Relaxed structures: In2PSb

One point defect at a time was put into In2PSb: P vacancy; Sb-on-P antisite; Sb-on-In antisite (next to 1 P and 3 Sb). The perfect cell has 36 atoms. Its lattice was held, and the atoms relaxed.

A neutral P vacancy in In2PSb (P3m1), 36-atom cell, relaxed in r2SCAN (VASP):
{"group": "R3m", "cell": {"a": 13.175, "c": 21.777}, "sites": [["In", "3a", 0, 0, 0.2338], ["In", "3a", 0, 0, 0.504], ["In", "3a", 0, 0, 0.8413], ["In", "9b", 0.1091, 0.2182, 0.9974], ["In", "9b", 0.1093, 0.5547, 0.9824], ["In", "9b", 0.1105, 0.221, 0.6583], ["In", "18c", 0.0023, 0.3335, 0.1718], ["P", "3a", 0, 0, 0.6218], ["P", "3a", 0, 0, 0.9587], ["P", "18c", 0.0055, 0.3362, 0.6236], ["Sb", "9b", 0.0978, 0.1957, 0.1326], ["Sb", "9b", 0.1105, 0.2209, 0.4491], ["Sb", "9b", 0.1107, 0.2213, 0.7886]]}

A neutral P vacancy in In2PSb (P3m1), 36-atom cell, relaxed in PBE (VASP):
{"group": "R3m", "cell": {"a": 13.32, "c": 21.992}, "sites": [["In", "3a", 0, 0, 0.2407], ["In", "3a", 0, 0, 0.5038], ["In", "3a", 0, 0, 0.8412], ["In", "9b", 0.1056, 0.5528, 0.9831], ["In", "9b", 0.109, 0.2181, 0.9967], ["In", "9b", 0.1105, 0.2209, 0.6575], ["In", "18c", 0.0015, 0.3376, 0.8383], ["P", "3a", 0, 0, 0.6216], ["P", "3a", 0, 0, 0.9582], ["P", "18c", 0.0057, 0.3362, 0.6233], ["Sb", "9b", 0.0947, 0.1895, 0.1324], ["Sb", "9b", 0.1108, 0.2216, 0.7882], ["Sb", "9b", 0.111, 0.222, 0.4496]]}

A neutral Sb-on-P antisite in In2PSb (P3m1), 36-atom cell, relaxed in r2SCAN (VASP):
{"group": "R3m", "cell": {"a": 13.175, "c": 21.777}, "sites": [["In", "3a", 0, 0, 0.1635], ["In", "3a", 0, 0, 0.5068], ["In", "3a", 0, 0, 0.8419], ["In", "9b", 0.0963, 0.5481, 0.9959], ["In", "9b", 0.1099, 0.555, 0.6592], ["In", "9b", 0.1109, 0.2218, 0.6598], ["In", "18c", 0.0008, 0.3334, 0.8418], ["P", "3a", 0, 0, 0.625], ["P", "3a", 0, 0, 0.9595], ["P", "18c", 0.0005, 0.3363, 0.2924], ["Sb", "3a", 0, 0, 0.2911], ["Sb", "9b", 0.1064, 0.5532, 0.7885], ["Sb", "9b", 0.1089, 0.5544, 0.1252], ["Sb", "9b", 0.1109, 0.2218, 0.7905]]}

A neutral Sb-on-In antisite (next to 1 P and 3 Sb) in In2PSb (P3m1), 36-atom cell, spin-polarized, relaxed in r2SCAN (VASP):
{"group": "R3m", "cell": {"a": 13.175, "c": 21.777}, "sites": [["In", "3a", 0, 0, 0.5077], ["In", "3a", 0, 0, 0.839], ["In", "9b", 0.11, 0.555, 0.9965], ["In", "9b", 0.1104, 0.5552, 0.6558], ["In", "9b", 0.1108, 0.5554, 0.3253], ["In", "18c", 0.0022, 0.3344, 0.8412], ["P", "3a", 0, 0, 0.3074], ["P", "3a", 0, 0, 0.6257], ["P", "3a", 0, 0, 0.9568], ["P", "18c", 0.0005, 0.335, 0.9586], ["Sb", "3a", 0, 0, 0.1774], ["Sb", "9b", 0.1092, 0.5546, 0.7861], ["Sb", "9b", 0.1097, 0.5548, 0.126], ["Sb", "9b", 0.1105, 0.5553, 0.4559]]}

A neutral Sb-on-In antisite (next to 1 P and 3 Sb) in In2PSb (P3m1), 36-atom cell, spin-polarized, relaxed in PBE (VASP):
{"group": "R3m", "cell": {"a": 13.32, "c": 21.992}, "sites": [["In", "3a", 0, 0, 0.5085], ["In", "3a", 0, 0, 0.8399], ["In", "9b", 0.11, 0.555, 0.9953], ["In", "9b", 0.1104, 0.5552, 0.6559], ["In", "9b", 0.1108, 0.5554, 0.3256], ["In", "18c", 0.0002, 0.3346, 0.5082], ["P", "3a", 0, 0, 0.3018], ["P", "3a", 0, 0, 0.6263], ["P", "3a", 0, 0, 0.9576], ["P", "18c", 0.0001, 0.3343, 0.9591], ["Sb", "3a", 0, 0, 0.1756], ["Sb", "9b", 0.107, 0.5535, 0.7868], ["Sb", "9b", 0.1108, 0.5554, 0.1254], ["Sb", "9b", 0.1108, 0.5554, 0.4565]]}
